Relaxed structures: In3GaO6

The Ga and In atoms of In3GaO6 were arranged in different patterns on the sites that they share. All patterns used one cell of 20 atoms with 8 of these sites, and the atoms and the lattice relaxed.

In3GaO6 (R32), relaxed in PBE:
{"group": "R32", "cell": {"a": 5.455, "c": 28.946}, "sites": [["Ga", "6c", 0, 0, 0.1958], ["In", "6c", 0, 0, 0.0558], ["In", "6c", 0, 0, 0.3022], ["In", "6c", 0, 0, 0.4481], ["O", "9d", 0, 0.295, 0], ["O", "9e", 0, 0.3244, 0.5], ["O", "18f", 0.0015, 0.7136, 0.7535]]}

In3GaO6 (R-3), R-3 order with 50% unlike pairs, relaxed in PBE:
{"group": "R-3", "cell": {"a": 5.446, "c": 28.978}, "sites": [["Ga", "6c", 0, 0, 0.4274], ["In", "6c", 0, 0, 0.0728], ["In", "6c", 0, 0, 0.1808], ["In", "6c", 0, 0, 0.321], ["O", "18f", 0.0035, 0.2896, 0.3771], ["O", "18f", 0.0123, 0.6416, 0.7911]]}

In3GaO6 (R-3), R-3 order with 12% unlike pairs, relaxed in PBE:
{"group": "R-3", "cell": {"a": 5.437, "c": 29.12}, "sites": [["Ga", "6c", 0, 0, 0.1763], ["In", "6c", 0, 0, 0.0735], ["In", "6c", 0, 0, 0.3218], ["In", "6c", 0, 0, 0.4325], ["O", "18f", 0.0003, 0.7052, 0.3765], ["O", "18f", 0.0215, 0.6448, 0.5379]]}
